Relaxed structures: Mg2HgIn2Pb

Biaxial strain was applied to Mg2HgIn2Pb in the (010) plane. Positive strain is tensile. Indices refer to the conventional cell of the ordered crystal (Pm). The atoms and the rest of the lattice relaxed, so that the only stress is the imposed one.

Mg2HgIn2Pb (Pm), -1% biaxial strain in the (010) plane, relaxed in PBEsol (VASP):
{"group": "Pm", "cell": {"a": 6.511, "b": 4.511, "c": 9.707, "beta": 91.85}, "sites": [["Hg", "1a", 0.8775, 0, 0.5723], ["Hg", "1b", 0.6199, 0.5, 0.1339], ["In", "1a", 0.3808, 0, 0.5792], ["In", "1a", 0.8665, 0, 0.913], ["In", "1b", 0.105, 0.5, 0.0733], ["In", "1b", 0.625, 0.5, 0.7524], ["Mg", "1a", 0.3821, 0, 0.2448], ["Mg", "1a", 0.8723, 0, 0.2439], ["Mg", "1b", 0.1083, 0.5, 0.7318], ["Mg", "1b", 0.6459, 0.5, 0.4347], ["Pb", "1a", 0.3764, 0, 0.9204], ["Pb", "1b", 0.1404, 0.5, 0.4003]]}

Mg2HgIn2Pb (Pm), -2% biaxial strain in the (010) plane, relaxed in PBEsol (VASP):
{"group": "Pm", "cell": {"a": 6.445, "b": 4.563, "c": 9.609, "beta": 91.85}, "sites": [["Hg", "1a", 0.8774, 0, 0.572], ["Hg", "1b", 0.6186, 0.5, 0.1342], ["In", "1a", 0.381, 0, 0.5794], ["In", "1a", 0.8682, 0, 0.9111], ["In", "1b", 0.1031, 0.5, 0.0713], ["In", "1b", 0.6239, 0.5, 0.755], ["Mg", "1a", 0.3824, 0, 0.2456], ["Mg", "1a", 0.8721, 0, 0.2433], ["Mg", "1b", 0.1085, 0.5, 0.7315], ["Mg", "1b", 0.647, 0.5, 0.4359], ["Pb", "1a", 0.3763, 0, 0.9209], ["Pb", "1b", 0.1415, 0.5, 0.3999]]}

Mg2HgIn2Pb (Pm), -3% biaxial strain in the (010) plane, relaxed in PBEsol (VASP):
{"group": "Pm", "cell": {"a": 6.379, "b": 4.646, "c": 9.511, "beta": 91.85}, "sites": [["Hg", "1a", 0.8771, 0, 0.5708], ["Hg", "1b", 0.6174, 0.5, 0.135], ["In", "1a", 0.3813, 0, 0.5797], ["In", "1a", 0.8688, 0, 0.9087], ["In", "1b", 0.1005, 0.5, 0.0679], ["In", "1b", 0.6215, 0.5, 0.7596], ["Mg", "1a", 0.3834, 0, 0.2462], ["Mg", "1a", 0.8735, 0, 0.2423], ["Mg", "1b", 0.1073, 0.5, 0.7308], ["Mg", "1b", 0.65, 0.5, 0.4383], ["Pb", "1a", 0.3745, 0, 0.9213], ["Pb", "1b", 0.1447, 0.5, 0.3995]]}

Mg2HgIn2Pb (Pm), -3% biaxial strain in the (010) plane, other dimensions held, relaxed in PBEsol (VASP):
{"group": "Pm", "cell": {"a": 6.379, "b": 4.469, "c": 9.511, "beta": 91.85}, "sites": [["Hg", "1a", 0.8771, 0, 0.5739], ["Hg", "1b", 0.6198, 0.5, 0.1313], ["In", "1a", 0.3808, 0, 0.5788], ["In", "1a", 0.8674, 0, 0.9129], ["In", "1b", 0.1051, 0.5, 0.073], ["In", "1b", 0.6259, 0.5, 0.7524], ["Mg", "1a", 0.3816, 0, 0.2455], ["Mg", "1a", 0.8718, 0, 0.2446], ["Mg", "1b", 0.1113, 0.5, 0.7331], ["Mg", "1b", 0.6443, 0.5, 0.4335], ["Pb", "1a", 0.3761, 0, 0.9206], ["Pb", "1b", 0.1388, 0.5, 0.4004]]}
